Monoclinic MoWTi4Al6 from first principles

MoWTi4Al6 was built from WTi2Si3 (Amm2; itself made from TiSi2 by substitution) by replacing Si by Al, then replacing 50% of the W by Mo in an ordered pattern.

VASP relaxed the cell in r2SCAN, with PBE PAW potentials (Al, Ti_sv, Mo_sv, W_sv), a 450 eV cutoff, Gaussian smearing of 0.1 eV. A copy was also relaxed with PBEsol (VASP) and the machine-learned potential PET-MAD-S 1.6.

Computing times, on virtual CPUs of a shared Intel Xeon server
Method | k-points | One run
r2SCAN (VASP) | 6×6×5 | not given
r2SCAN (GPAW) | 6×6×5 | 3.5 min on 8 CPUs
PBEsol (VASP) | 6×6×5 | not given
LAK (VASP) | 6×6×5 | not given
MS-PBEl (VASP) | 6×6×5 | not given
PET-MAD-S 1.6 | n/a | under 1 s on 1 CPU
One run is the wall time to compute the 12-atom cell from scratch, at fixed geometry with those k-points, plus any analysis of its bands, orbitals and charges, which differs between methods.

The density of states is a broadened average over interpolated bands, and can be 20% or more from the value at the Fermi level itself. The k-mesh alone can make changes of about 3% in the density of states, so its trend here is hardly resolved.

data_MoWTi4Al6
_symmetry_space_group_name_H-M 'Cm'
_symmetry_Int_Tables_number 8
_cell_length_a 7.484
_cell_length_b 8.067
_cell_length_c 6.487
_cell_angle_alpha 90
_cell_angle_beta 106.76
_cell_angle_gamma 90
loop_
_atom_site_label
_atom_site_fract_x
_atom_site_fract_y
_atom_site_fract_z
Al1 0.957 0 0.8294
Al2 0.4575 0 0.8284
Al3 0.0427 0.2491 0.1707
Al4 0.3744 0.2499 0.4977
Ti1 0.7916 0 0.1688
Ti2 0.2929 0 0.1693
Ti3 0.2068 0.2487 0.8272
Mo1 0.6269 0 0.5067
W1 0.1263 0 0.5062

Property | Method and value
Formation energy (eV/atom) | r2SCAN gives −0.304, PBEsol gives −0.268, PET-MAD-S 1.6 gives −0.313
Volume per atom (Å³) | r2SCAN gives 15.63, PBEsol gives 15.40, PET-MAD-S 1.6 gives 15.72
Bulk modulus (GPa) | PET-MAD-S 1.6 gives 126
Density of states within 0.4 eV of E_F (states/eV per atom) | r2SCAN gives 0.67, PBEsol gives 0.75

It has no band gap in r2SCAN. The force field EAM has no result, as it relaxes the crystal to another structure.

At 0 K, PET-MAD-S 1.6 finds no imaginary vibration in a supercell of 48 atoms.